Crystal record: Hf2Zr2RuRh3 (Amm2)

This crystal was built from ZrRh (Cmcm) by replacing 25% of the Rh by Ru in an ordered pattern, then making a 1 + 1 superlattice of Zr and Hf (100) planes (on the ordered crystal's own axes).

Method
Our DFT code relaxed the cell in r2SCAN, with our DFT code's soft PAW datasets, plane waves to 500 eV, Gaussian smearing of 0.1 eV. That geometry also served for the hybrid HSE06 (our DFT code). A copy was also relaxed with PBEsol (our DFT code) and the machine-learned potential PET-OMat-S.

Computing times, on virtual CPUs of a shared AMD EPYC server
Method | k-points | One run
r2SCAN (our DFT code) | 11×8×11 | 2.1 min on 2 CPUs
r2SCAN (VASP) | 11×8×11 | not given
PBEsol (our DFT code) | 11×8×11 | 2.1 min on 1 CPU
MS0 (VASP) | 11×8×11 | not given
r2SCAN+D3(BJ) (our DFT code) | 11×8×11 | 86 s on 2 CPUs
HSE06 (our DFT code) | 10×8×10 | 1.9 min on 16 CPUs
PET-OMat-S | n/a | under 1 s on 1 CPU
One run is the wall time to compute the 8-atom cell from scratch, at fixed geometry with those k-points, plus any analysis of its bands, orbitals and charges, which differs between methods.

HSE06 tends to make a metal's bands too wide and its moments too large, so a GGA is often nearer to measurement. The density of states is a broadened average over interpolated bands, and can be 20% or more from the value at the Fermi level itself.

Properties
Formation energy (eV/atom): r2SCAN gives −0.865, PBEsol gives −0.781, PET-OMat-S gives −0.805
Volume per atom (Å³): r2SCAN gives 17.66, PBEsol gives 17.30, PET-OMat-S gives 17.92
Bulk modulus (GPa): PET-OMat-S gives 172
Density of states within 0.4 eV of E_F (states/eV per atom): r2SCAN gives 0.43, HSE06 gives 0.32, PBEsol gives 0.49

It has no band gap in r2SCAN. It has none in HSE06 either.

Stability
At 0 K, PET-OMat-S finds no imaginary vibration in a supercell of 64 atoms.

Structure
data_Hf2Zr2RuRh3
_symmetry_space_group_name_H-M 'Amm2'
_symmetry_Int_Tables_number 38
_cell_length_a 4.438
_cell_length_b 3.248
_cell_length_c 19.605
_cell_angle_alpha 90
_cell_angle_beta 90
_cell_angle_gamma 90
loop_
_atom_site_label
_atom_site_fract_x
_atom_site_fract_y
_atom_site_fract_z
Hf1 0 0 0.9406
Zr1 0.5 0 0.0607
Hf2 0 0 0.1918
Zr2 0.5 0 0.8059
Ru1 0 0 0.5583
Rh1 0.5 0 0.4409
Rh2 0 0 0.3314
Rh3 0.5 0 0.6703